Relaxed structures: In6N2As3Sb

A uniaxial stress strained In6N2As3Sb along [11-20]. Positive strain is tensile. Indices refer to the conventional cell of the ordered crystal (P3m1). The atoms and the rest of the lattice relaxed, so that the only stress is the imposed one.

In6N2As3Sb (P3m1), relaxed in LAK (VASP):
{"group": "P3m1", "cell": {"a": 4.166, "c": 20.873}, "sites": [["As", "1a", 0, 0, 0.4474], ["As", "1a", 0, 0, 0.8014], ["As", "1c", "2/3", "1/3", 0.6244], ["In", "1a", 0, 0, 0.319], ["In", "1a", 0, 0, 0.6734], ["In", "1a", 0, 0, 0.9799], ["In", "1c", "2/3", "1/3", 0.1886], ["In", "1c", "2/3", "1/3", 0.4959], ["In", "1c", "2/3", "1/3", 0.8508], ["N", "1c", "2/3", "1/3", 0.2925], ["N", "1c", "2/3", "1/3", 0.9563], ["Sb", "1a", 0, 0, 0.1204]]}

In6N2As3Sb (P3m1), -1% uniaxial strain along [11-20], relaxed in LDA (VASP):
{"group": "Cm", "cell": {"a": 7.005, "b": 3.985, "c": 20.406, "beta": 90.15}, "sites": [["As", "2a", 0.1636, 0.5, 0.3767], ["As", "2a", 0.3337, 0, 0.1988], ["As", "2a", 0.3378, 0, 0.5545], ["In", "2a", 0.1642, 0.5, 0.1472], ["In", "2a", 0.1685, 0.5, 0.5041], ["In", "2a", 0.1697, 0.5, 0.8109], ["In", "2a", 0.3287, 0, 0.0199], ["In", "2a", 0.3321, 0, 0.3258], ["In", "2a", 0.3324, 0, 0.6829], ["N", "2a", 0.1629, 0.5, 0.0417], ["N", "2a", 0.1666, 0.5, 0.7069], ["Sb", "2a", 0.3399, 0, 0.8807]]}

In6N2As3Sb (P3m1), -2% uniaxial strain along [11-20], relaxed in LDA (VASP):
{"group": "Cm", "cell": {"a": 7.045, "b": 3.945, "c": 20.441, "beta": 90.24}, "sites": [["As", "2a", 0.1618, 0.5, 0.3768], ["As", "2a", 0.3357, 0, 0.199], ["As", "2a", 0.3416, 0, 0.5544], ["In", "2a", 0.1634, 0.5, 0.1473], ["In", "2a", 0.1675, 0.5, 0.8104], ["In", "2a", 0.1697, 0.5, 0.5038], ["In", "2a", 0.3271, 0, 0.0203], ["In", "2a", 0.3314, 0, 0.6825], ["In", "2a", 0.3327, 0, 0.3257], ["N", "2a", 0.1619, 0.5, 0.0418], ["N", "2a", 0.1661, 0.5, 0.7067], ["Sb", "2a", 0.3413, 0, 0.8811]]}

In6N2As3Sb (P3m1), -3% uniaxial strain along [11-20], relaxed in LDA (VASP):
{"group": "Cm", "cell": {"a": 7.073, "b": 3.904, "c": 20.498, "beta": 90.31}, "sites": [["As", "2a", 0.1602, 0.5, 0.3771], ["As", "2a", 0.3369, 0, 0.1992], ["As", "2a", 0.3448, 0, 0.5548], ["In", "2a", 0.162, 0.5, 0.1469], ["In", "2a", 0.1666, 0.5, 0.8102], ["In", "2a", 0.1704, 0.5, 0.5037], ["In", "2a", 0.3256, 0, 0.0202], ["In", "2a", 0.3304, 0, 0.6827], ["In", "2a", 0.3332, 0, 0.3254], ["N", "2a", 0.1605, 0.5, 0.0419], ["N", "2a", 0.1661, 0.5, 0.7068], ["Sb", "2a", 0.3433, 0, 0.8811]]}

In6N2As3Sb (P3m1), -3% uniaxial strain along [11-20], relaxed in LAK (VASP):
{"group": "Cm", "cell": {"a": 7.342, "b": 4.041, "c": 20.948, "beta": 90.03}, "sites": [["As", "2a", 0.1601, 0.5, 0.3761], ["As", "2a", 0.3421, 0, 0.553], ["As", "2a", 0.3429, 0, 0.1991], ["In", "2a", 0.1629, 0.5, 0.8111], ["In", "2a", 0.1695, 0.5, 0.5037], ["In", "2a", 0.1698, 0.5, 0.149], ["In", "2a", 0.3164, 0, 0.6806], ["In", "2a", 0.3282, 0, 0.0196], ["In", "2a", 0.3331, 0, 0.3266], ["N", "2a", 0.1653, 0.5, 0.7078], ["N", "2a", 0.171, 0.5, 0.0438], ["Sb", "2a", 0.3388, 0, 0.8798]]}

In6N2As3Sb (P3m1), -3% uniaxial strain along [11-20], other dimensions held, relaxed in LDA (VASP):
{"group": "Cm", "cell": {"a": 6.972, "b": 3.904, "c": 20.371, "beta": 90.0}, "sites": [["As", "2a", 0.1602, 0.5, 0.3773], ["As", "2a", 0.3341, 0, 0.1993], ["As", "2a", 0.3423, 0, 0.5551], ["In", "2a", 0.1621, 0.5, 0.1468], ["In", "2a", 0.1692, 0.5, 0.8102], ["In", "2a", 0.1707, 0.5, 0.5036], ["In", "2a", 0.3274, 0, 0.0202], ["In", "2a", 0.3316, 0, 0.3253], ["In", "2a", 0.3326, 0, 0.6827], ["N", "2a", 0.1609, 0.5, 0.0414], ["N", "2a", 0.1662, 0.5, 0.7065], ["Sb", "2a", 0.3426, 0, 0.8816]]}
